Mg7S2Te5 (R3m)

This crystal was modelled from Zn7S2Te5 (R3m; itself made from ZnTe by substitution) by replacing Zn by Mg.

Structure relaxed by r2SCAN in the program VASP. Also run on that structure: G0W0@PBE (VASP). Relaxed separately: PBEsol (VASP).

Computing times, on virtual CPUs of a shared Intel Xeon server
Method | k-points | One run
r2SCAN (VASP) | 9×9×9 | 7.1 min on 16 CPUs
PBEsol (VASP) | 9×9×9 | 2.7 min on 8 CPUs
G0W0@PBE (VASP) | 3×3×3 | 30 min on 16 CPUs
One run is the wall time to compute the 14-atom cell from scratch, at fixed geometry with those k-points, plus any analysis of its bands, orbitals and charges, which differs between methods.

The G0W0@PBE gap is rough, as its basis and k-mesh aren't fully converged. Spin-orbit coupling is left out of the properties listed below, though the crystal holds Te. The formation energy's elemental references include the S8 molecule.

The crystal is trigonal (R3m). Its primitive cell in POSCAR format:
Mg7S2Te5
1.0
-4.3971 0 0
2.1985 -3.808 0
2.1985 1.2693 25.3067
S Mg Te
2 7 5
Direct
0.2105 0.1052 0.3157
0.3623 0.6811 0.0434
0.298 0.649 0.947
0.8633 0.9316 0.7949
0.4288 0.2144 0.6432
0.9943 0.4971 0.4914
0.5599 0.78 0.3399
0.1462 0.0731 0.2193
0.7116 0.3558 0.0674
0.9367 0.9684 0.9051
0.5023 0.2511 0.7534
0.0678 0.5339 0.6017
0.6333 0.8167 0.45
0.785 0.3925 0.1775

At 0 K, the machine-learned potential MACE-MPA-0 finds no imaginary vibration in a supercell of 56 atoms.

Property | Method and value
Band gap (eV) | r2SCAN gives 2.24, G0W0@PBE gives 2.87, PBEsol gives 1.57
Formation energy (eV/atom) | r2SCAN gives −1.171, PBEsol gives −0.941
Volume per atom (Å³) | r2SCAN gives 30.27, PBEsol gives 29.99
Harmonic-mean electron mass (m_e) | r2SCAN gives 0.293, PBEsol gives 0.239

In r2SCAN the gap is direct; the valence edge is mainly Te p; the conduction edge is mainly Mg s and S s.